Relaxed structures: ZnNi5

A uniaxial stress strained ZnNi5 along [100]. Positive strain is tensile. The atoms and the rest of the lattice relaxed, so that the only stress is the imposed one.

ZnNi5 (Cmmm), -3% uniaxial strain along [100], spin-polarized, relaxed in PBEsol:
{"group": "Cmmm", "cell": {"a": 3.398, "b": 10.612, "c": 3.539}, "sites": [["Ni", "2c", 0, 0.5, 0.5], ["Ni", "4i", 0, 0.3313, 0], ["Ni", "4j", 0, 0.1696, 0.5], ["Zn", "2a", 0, 0, 0]]}

ZnNi5 (Cmmm), -1.5% uniaxial strain along [100], spin-polarized, relaxed in PBEsol:
{"group": "Cmmm", "cell": {"a": 3.45, "b": 10.548, "c": 3.516}, "sites": [["Ni", "2c", 0, 0.5, 0.5], ["Ni", "4i", 0, 0.3313, 0], ["Ni", "4j", 0, 0.1696, 0.5], ["Zn", "2a", 0, 0, 0]]}

ZnNi5 (Cmmm), +1.5% uniaxial strain along [100], spin-polarized, relaxed in PBEsol:
{"group": "Cmmm", "cell": {"a": 3.555, "b": 10.428, "c": 3.477}, "sites": [["Ni", "2c", 0, 0.5, 0.5], ["Ni", "4i", 0, 0.3313, 0], ["Ni", "4j", 0, 0.1696, 0.5], ["Zn", "2a", 0, 0, 0]]}

ZnNi5 (Cmmm), +3% uniaxial strain along [100], spin-polarized, relaxed in PBEsol:
{"group": "Cmmm", "cell": {"a": 3.608, "b": 10.371, "c": 3.46}, "sites": [["Ni", "2c", 0, 0.5, 0.5], ["Ni", "4i", 0, 0.3314, 0], ["Ni", "4j", 0, 0.1696, 0.5], ["Zn", "2a", 0, 0, 0]]}

ZnNi5 (Cmmm), +3% uniaxial strain along [100], other dimensions held, spin-polarized, relaxed in PBEsol:
{"group": "Cmmm", "cell": {"a": 3.608, "b": 10.487, "c": 3.495}, "sites": [["Ni", "2c", 0, 0.5, 0.5], ["Ni", "4i", 0, 0.3312, 0], ["Ni", "4j", 0, 0.1698, 0.5], ["Zn", "2a", 0, 0, 0]]}
